Relaxed structures: Hf2Ir2Co2InGa

The In and Hf atoms of Hf2Ir2Co2InGa were arranged in different patterns on the sites that they share. All patterns used one cell of 16 atoms with 6 of these sites, and the atoms and the lattice relaxed.

Hf2Ir2Co2InGa (P-4m2), P-4m2 order with 100% unlike pairs, spin-polarized, relaxed in PBEsol (VASP):
{"group": "P-4m2", "cell": {"a": 4.401, "c": 6.259}, "sites": [["Co", "2g", 0, 0.5, 0.7403], ["Ga", "1d", 0, 0, 0.5], ["Hf", "1a", 0, 0, 0], ["Hf", "1c", 0.5, 0.5, 0.5], ["In", "1b", 0.5, 0.5, 0], ["Ir", "2g", 0, 0.5, 0.26]]}

Hf2Ir2Co2InGa (P-4m2), P-4m2 order with 67% unlike pairs, relaxed in PBEsol (VASP):
{"group": "P-4m2", "cell": {"a": 4.181, "c": 6.891}, "sites": [["Co", "2g", 0, 0.5, 0.7364], ["Ga", "1d", 0, 0, 0.5], ["Hf", "1b", 0.5, 0.5, 0], ["Hf", "1c", 0.5, 0.5, 0.5], ["In", "1a", 0, 0, 0], ["Ir", "2g", 0, 0.5, 0.2607]]}

Hf2Ir2Co2InGa (P-4m2), P-4m2 order with 33% unlike pairs, relaxed in PBEsol (VASP):
{"group": "P-4m2", "cell": {"a": 4.556, "c": 5.879}, "sites": [["Co", "2g", 0, 0.5, 0.7371], ["Ga", "1d", 0, 0, 0.5], ["Hf", "1a", 0, 0, 0], ["Hf", "1b", 0.5, 0.5, 0], ["In", "1c", 0.5, 0.5, 0.5], ["Ir", "2g", 0, 0.5, 0.2472]]}
